YCuOS (P4/nmm)

This crystal was modelled from YCuOSe (P4/nmm) by replacing Se by S.

We optimised the atoms and lattice with plane-wave PBEsol in VASP, keeping the symmetry. We then ran the hybrid HSE06 (VASP) on the result. For comparison we relaxed it with local-orbital LDA+U (SIESTA; U = 4.5 eV on Cu 3d).

Computing times, on virtual CPUs of a shared AMD EPYC server
Method | k-points | One run
PBEsol (VASP) | 6×6×3 | not given
LDA+U (SIESTA) | 6×6×3 | 76 s on 4 CPUs
r2SCAN (VASP) | 6×6×3 | not given
mTASK (VASP) | 6×6×3 | not given
CAM-B3LYP (VASP) | 4×4×2 | not given
HSE06 (VASP) | 4×4×2 | not given
One run is the wall time to compute the 8-atom cell from scratch, at fixed geometry with those k-points, plus any analysis of its bands, orbitals and charges, which differs between methods.

The formation energy's elemental references include the S8 molecule. For the thermal conductivity, force constants were fitted to randomly displaced supercells, with k-meshes of their own, for the phonons' Boltzmann equation with three-phonon, four-phonon and isotope scattering. The crystal is perfect, ordered and at its 0 K volume, and conduction and scattering by electrons are left out. With PBEsol, half of about 90 measured crystals came within a fifth and nine in ten within a factor of 1.7, not counting the softest and most anharmonic, for which no value is given. Heat that tunnels between modes is added, by Wigner's formula.

Tetragonal, P4/nmm (No. 129, origin choice 1), with a = 3.781 Å, c = 8.193 Å
O 2b (0, 0, 1/2)
Cu 2a (0, 0, 0)
S 2c (0, 1/2, 0.175)
Y 2c (1/2, 0, 0.361)

At 0 K, PBEsol finds no imaginary vibration at the zone centre.

Property | PBEsol | HSE06 | LDA+U
Band gap (eV) | 1.57 | 2.92 | 2.13
Formation energy (eV/atom) | −2.121 | n/a | n/a
Volume per atom (Å³) | 14.64 | n/a | 14.31
Mean lattice thermal conductivity at 300 K (W/(m K)) | 3.36 | n/a | n/a

In PBEsol the gap is direct; the valence edge is mainly Cu d and S p. CAM-B3LYP typically makes a semiconductor's gap 2.5 eV too wide. The hybrid CAM-B3LYP in the program VASP disagrees on the band gap, giving 5.95 eV.